W13Co7Ni6 (R-3m)

The starting structure is that of MoCo (R-3m), with the Co on one of its sites replaced by Ni, and Mo replaced by W.

VASP relaxed the atoms and the lattice in PBE, with PBE PAW potentials (Co, Ni_pv, W_sv), a 520 eV cutoff, Gaussian smearing of 0.1 eV and 6×6×6 k-points along the computed cell's own vectors. The spins are collinear and spin–orbit coupling is left out, so no moment has an orbital part. An atom's moment is the part within a sphere round it, so the atoms' moments needn't add up to the cell's. In a test, such moments on V to Ni lay typically 0.2 to 0.4 μB from measured ordered moments.

Computing times, on virtual CPUs of a shared server
Method | k-points | Work | Runs | Total CPU time
PBE (VASP) | 6×6×6 | 1 cell of 26 atoms, relaxed | 2 | 6.7 h
A total includes any relaxation, mostly from another method's geometry, and further runs for band edges, spin states, other properties or references, whose cells and meshes can differ.

The PBE formation energy is against the pure elements, each relaxed by the same method, and has no fitted corrections. In a test on known compounds, such values lay typically 0.05 eV per atom from measured enthalpies, and over 0.18 in one case of ten. It doesn't show whether the crystal is stable against other compounds.

Property | Method and value
Net spin moment of the 26-atom cell | PBE gives 1.80 μB
Formation energy | PBE gives −0.021 eV/atom
Volume | PBE gives 13.14 Å³ per atom

In PBE the state given has parallel spins, and no gap or one of under 0.1 eV. Its spins started with sizes of 2.5 μB on Co and 1.5 μB on Ni. The crystal was relaxed from a start with parallel spins. No other order was tried, so the true one is left open. The relaxation kept the symmetry of the atoms and their starting spins. Any distortions of under 0.02 Å were then averaged out.

The crystal is trigonal (R-3m). Its 26-atom cell in extended XYZ format, in Å:
26
Lattice="2.3848 4.1306 0 -2.3848 4.1306 0 0 -2.7537 17.3343" pbc="T T T"
Co 1.187 2.069 15.382
Co -1.187 2.069 15.382
Co 0 4.124 15.382
Co -1.187 3.439 1.952
Co 1.187 3.439 1.952
Co 0 1.384 1.952
Co 0 0 0
Ni -1.203 3.449 6.582
Ni 1.203 3.449 6.582
Ni 0 1.364 6.582
Ni 1.203 2.059 10.753
Ni -1.203 2.059 10.753
Ni 0 4.143 10.753
W 0 5.507 0.359
W 0 0 9.039
W 0 5.507 8.295
W 0 0 16.975
W 0 5.507 3.003
W 0 0 11.816
W 0 5.507 5.518
W 0 0 14.331
W 0 0 4.16
W 0 2.754 13.035
W 0 2.754 4.299
W 0 5.507 13.175
W 0 2.754 8.667

Spin moments in μB, in the same order of atoms:
PBE: 0.11 0.11 0.11 0.11 0.11 0.11 0.95 0.01 0.01 0.01 0.01 0.01 0.01 0.05 0.01 0.01 0.05 0.00 0.00 0.00 0.00 −0.02 0.00 0.00 −0.02 0.00